Relaxed structures: IrCoNiAl3

One point defect at a time was put into IrCoNiAl3: Co vacancy; Ir-on-Co antisite; Ni vacancy. The perfect cell has 24 atoms. Its lattice was held, and the atoms relaxed.

A neutral Co vacancy in IrCoNiAl3 (P4mm), 24-atom cell, spin-polarized, relaxed in PBEsol (Quantum ESPRESSO):
{"group": "I4mm", "cell": {"a": 5.829, "c": 17.185}, "sites": [["Al", "8c", 0.244, 0.244, 0.2474], ["Al", "8c", 0.2451, 0.2451, 0.0913], ["Al", "8c", 0.2496, 0.2496, 0.4112], ["Co", "2a", 0, 0, 0.6703], ["Co", "4b", 0, 0.5, 0.1699], ["Ir", "2a", 0, 0, 0.5018], ["Ir", "2a", 0, 0, 0.9977], ["Ir", "4b", 0, 0.5, 0.0004], ["Ni", "2a", 0, 0, 0.3346], ["Ni", "2a", 0, 0, 0.8273], ["Ni", "4b", 0, 0.5, 0.3294]]}

A neutral Ir-on-Co antisite in IrCoNiAl3 (P4mm), 24-atom cell, spin-polarized, relaxed in PBEsol (Quantum ESPRESSO):
{"group": "I4mm", "cell": {"a": 5.829, "c": 17.185}, "sites": [["Al", "8c", 0.2437, 0.2437, 0.7509], ["Al", "8c", 0.2453, 0.2453, 0.5885], ["Al", "8c", 0.2497, 0.2497, 0.9106], ["Co", "2a", 0, 0, 0.6693], ["Co", "4b", 0, 0.5, 0.1699], ["Ir", "2a", 0, 0, 0.1706], ["Ir", "2a", 0, 0, 0.4977], ["Ir", "2a", 0, 0, 0.9991], ["Ir", "4b", 0, 0.5, 0.4991], ["Ni", "2a", 0, 0, 0.3308], ["Ni", "2a", 0, 0, 0.8327], ["Ni", "4b", 0, 0.5, 0.331]]}

A neutral Ni vacancy in IrCoNiAl3 (P4mm), 24-atom cell, spin-polarized, relaxed in PBEsol (Quantum ESPRESSO):
{"group": "I4mm", "cell": {"a": 5.829, "c": 17.185}, "sites": [["Al", "8c", 0.2427, 0.2427, 0.2503], ["Al", "8c", 0.244, 0.244, 0.4098], ["Al", "8c", 0.2499, 0.2499, 0.0901], ["Co", "2a", 0, 0, 0.1657], ["Co", "2a", 0, 0, 0.6734], ["Co", "4b", 0, 0.5, 0.1709], ["Ir", "2a", 0, 0, 0.5022], ["Ir", "2a", 0, 0, 0.9968], ["Ir", "4b", 0, 0.5, 0.499], ["Ni", "2a", 0, 0, 0.8303], ["Ni", "4b", 0, 0.5, 0.3304]]}
